LaSc2Al3 (P4/mmm)

The starting structure is a calculated one from the Alexandria database (agm005787464).

How was it computed?
r2SCAN: meta-GGA DFT (our DFT code), gave the structure
HSE06: hybrid DFT (our DFT code), relaxed for itself

Computing times, on virtual CPUs of a shared AMD EPYC server
Method | k-points | One run
r2SCAN (our DFT code) | 11×11×4 | 32 s on 1 CPU
r2SCAN (VASP) | 11×11×4 | not given
r2SCAN+SOC (our DFT code) | 11×11×4 | 2.7 min on 2 CPUs
rMS-RPBEl (VASP) | 11×11×4 | not given
HSE06 (our DFT code) | 9×9×3 | 52 s on 2 CPUs
One run is the wall time to compute the 6-atom cell from scratch, at fixed geometry with those k-points, plus any analysis of its bands, orbitals and charges, which differs between methods.

The plasma energy is the unscreened one, from the bands' slopes on the Fermi surface, which was sampled on a fine grid of its own, and not on the k-mesh. It is not the plasmon's energy, which is shifted by transitions between bands. Among metals that have been measured, Drude fits to optical data mostly come within 10% of such values for simple and noble metals. They are up to about 40% lower for transition metals and their compounds, and lower still for strongly correlated ones. The mean over directions is a root mean square, and can be far from the value in any one direction: here the values in the basal plane and along c differ by a factor of up to 1.8. The product ρλ of resistivity and mean free path follows from the Fermi surface alone, which was sampled on a fine grid of its own, and not on the k-mesh. It assumes one mean free path λ for all electrons, and gives neither ρ nor λ by itself. The smaller it is, the less resistivity a thin film's or wire's surfaces add. As a guide to real films it is rough: among metals that have been measured, fits to resistivity against thickness match it for some, and are larger for most, at times tenfold. The mean over directions is a harmonic one, and can be far from the value in any one direction: here the values in the basal plane and along c differ by a factor of up to 2.9. HSE06 tends to make a metal's bands too wide and its moments too large, so a GGA is often nearer to measurement.

What does the calculation predict?
Formation energy (eV/atom): r2SCAN gives −0.445, HSE06 gives −0.467
Volume per atom (Å³): r2SCAN gives 21.85, HSE06 gives 21.79
Drude plasma energy (mean over directions), in eV: r2SCAN gives 3.29
Resistivity times mean free path, ρλ (mean over directions), in 10⁻¹⁶ Ω m²: r2SCAN gives 19.9

It has no band gap in r2SCAN. It has none in HSE06 either.

What is known of its stability?
At 0 K, PBEsol in our DFT code finds an imaginary vibration in a supercell of 192 atoms, which may only come from too few k-points, though HSE06 finds no imaginary vibration at the zone centre.

Where are the atoms?
The crystal is tetragonal (P4/mmm). Its primitive cell in POSCAR format:
LaSc2Al3
1.0
3.5019 0 0
0 3.5019 0
0 0 10.692
Al Sc La
3 2 1
Direct
0.5 0.5 0.5
0.5 0.5 0.2037
0.5 0.5 0.7963
0 0 0.3489
0 0 0.6511
0 0 0